Relaxed structures: ZrPtS4

Shear strain was applied to ZrPtS4 between [010] and [001]. The strain is the decrease of the right angle between them, in hundredths of a radian. Indices refer to the conventional cell of the ordered crystal (P2/m). On the hexagonal axes of the simpler crystal in which Zr and Pt aren't told apart, [001] is of the type <10-10> and [010] is of the type <11-20>. Only the atoms relaxed in the strained cells.

ZrPtS4 (P2/m), +2.25% shear strain between [010] and [001], relaxed in PBE+D3(BJ) (VASP):
{"group": "P-1", "cell": {"a": 3.609, "b": 5.625, "c": 5.826, "alpha": 87.06, "beta": 88.71, "gamma": 89.93}, "sites": [["Pt", "1a", 0, 0, 0], ["S", "2i", 0.0036, 0.2692, 0.3163], ["S", "2i", 0.4958, 0.7498, 0.1482], ["Zr", "1f", 0.5, 0, 0.5]]}

ZrPtS4 (P2/m), +4.5% shear strain between [010] and [001], relaxed in PBE+D3(BJ) (VASP):
{"group": "P-1", "cell": {"a": 3.609, "b": 5.625, "c": 5.827, "alpha": 87.06, "beta": 87.42, "gamma": 89.87}, "sites": [["Pt", "1a", 0, 0, 0], ["S", "2i", 0.0072, 0.2691, 0.3161], ["S", "2i", 0.4915, 0.75, 0.1483], ["Zr", "1f", 0.5, 0, 0.5]]}

ZrPtS4 (P2/m), +6.75% shear strain between [010] and [001], relaxed in PBE+D3(BJ) (VASP):
{"group": "P-1", "cell": {"a": 3.611, "b": 5.625, "c": 5.829, "alpha": 87.06, "beta": 86.13, "gamma": 89.8}, "sites": [["Pt", "1a", 0, 0, 0], ["S", "2i", 0.0109, 0.269, 0.3159], ["S", "2i", 0.4871, 0.7502, 0.1484], ["Zr", "1f", 0.5, 0, 0.5]]}
